Crystal record: TiMn2B4 (Immm)

TiMn2B4 was modelled from TiCo2B4 (Immm) by replacing Co by Mn.

r2SCAN: meta-GGA DFT (VASP), gave the structure
PBEsol: plane-wave DFT (GPAW), relaxed for itself
PBEsol+SOC: plane-wave DFT (VASP), at the r2SCAN geometry
PET-OMat-S: machine-learned potential, relaxed for itself

Computing times, on virtual CPUs of a shared Intel Xeon server
Method | k-points | One run
r2SCAN (VASP) | 12×12×12 | not given
PBEsol (GPAW) | 12×12×12 | 8.1 min on 8 CPUs
PBEsol+SOC (VASP) | 12×12×12 | not given
MS-PBEl (VASP) | 12×12×12 | not given
PET-OMat-S | n/a | under 1 s on 1 CPU
PBEsol+DMFT (w2dynamics) | 12×12×12 | not given
One run is the wall time to compute the 7-atom cell from scratch, at fixed geometry with those k-points, plus any analysis of its bands, orbitals and charges, which differs between methods. DMFT's k-points and times are for primitive cells, which can have fewer atoms, and one run covers its bands and all the iterations of its loop.

r2SCAN tends to overstate a metal's moments. The formation energy's elemental references include antiferromagnetic fcc Mn. The density of states is a broadened average over interpolated bands, and can be 20% or more from the value at the Fermi level itself. Bulk TiMn2B4 was computed with parallel spins. At its relaxed geometry under PBEsol, one antiparallel start ends about 160 meV per magnetic atom higher, and no other order was tried. That test may not hold for r2SCAN, which finds much larger moments.

Property | r2SCAN | PBEsol | PBEsol+SOC | PET-OMat-S
Formation energy (eV/atom) | −0.714 | −0.738 | n/a | −0.710
Spin moment per atom (μB) | 0.66 | 0.53 | 0.56 | n/a
Volume per atom (Å³) | 8.52 | 8.28 | n/a | 8.47
Bulk modulus (GPa) | n/a | n/a | n/a | 264
Density of states at E_F (states/eV per atom) | 0.27 | 0.44 | 0.39 | n/a

It has no band gap in r2SCAN, and the states at the Fermi level are mainly Mn d and Ti d. Dynamical mean-field theory (PBEsol+DMFT in w2dynamics; U = 6 eV and J = 0.76 eV on Mn d; U = 3.7 eV and J = 0.57 eV on Ti d) describes the paramagnet at 600 K. Such results depend on U and J. The paramagnet is a bad metal, in which d electrons of Mn scatter too strongly to form quasiparticles, so it has no mass enhancement. It has unscreened d moments of up to 1.6 μB.

At 0 K, PET-OMat-S finds no imaginary vibration in a supercell of 28 atoms.

Orthorhombic, Immm (No. 71), with a = 2.981 Å, b = 3.114 Å, c = 12.856 Å
B 4i (0, 0, 0.4313), 4j (0, 1/2, 0.1427)
Ti 2a (0, 0, 0)
Mn 4j (1/2, 0, 0.1875)